Computed properties of Os2P2NF (Pc)

This crystal was built from Os2P2NCl (Pc; itself made from OsPS by substitution) by replacing Cl by F.

VASP relaxed the cell in LDA, with PBE PAW potentials (N, F, P, Os), a 520 eV cutoff, Gaussian smearing of 0.1 eV. That geometry also served for the hybrid HSE06@PBE (GPAW).

Computing times, on virtual CPUs of a shared server
Method | k-points | One run
LDA (VASP) | 6×6×6 | not given
HSE06@PBE (GPAW) | 4×3×4 | 5.8 min on 8 CPUs
One run is the wall time to compute the 12-atom cell from scratch, at fixed geometry with those k-points, plus any analysis of its bands, orbitals and charges, which differs between methods.

The HSE06@PBE k-mesh misses a band edge, which was reached by a step of 0.18 eV along the LDA bands. Spin-orbit coupling is left out of the properties listed below, though the crystal holds Os. The formation energy's elemental references include orthorhombic P.

The crystal is monoclinic, Pc (No. 7), with a = 5.331 Å, b = 5.464 Å, c = 5.479 Å, β = 108.0°. Its sites are N 2a (0.665, 0.161, 0.857); P 2a (0.157, 0.108, 0.319), 2a (0.816, 0.643, 0.194); F 2a (0.340, 0.364, 0.147); Os 2a (0.257, 0.243, 0.709), 2a (0.765, 0.239, 0.274).

Property | Method and value
Band gap (eV) | LDA gives 0.29, HSE06@PBE gives 1.09
Formation energy (eV/atom) | LDA gives −0.427
Volume per atom (Å³) | LDA gives 12.65

The machine-learned potential SevenNet-0 has no result, as it relaxes the crystal to another structure.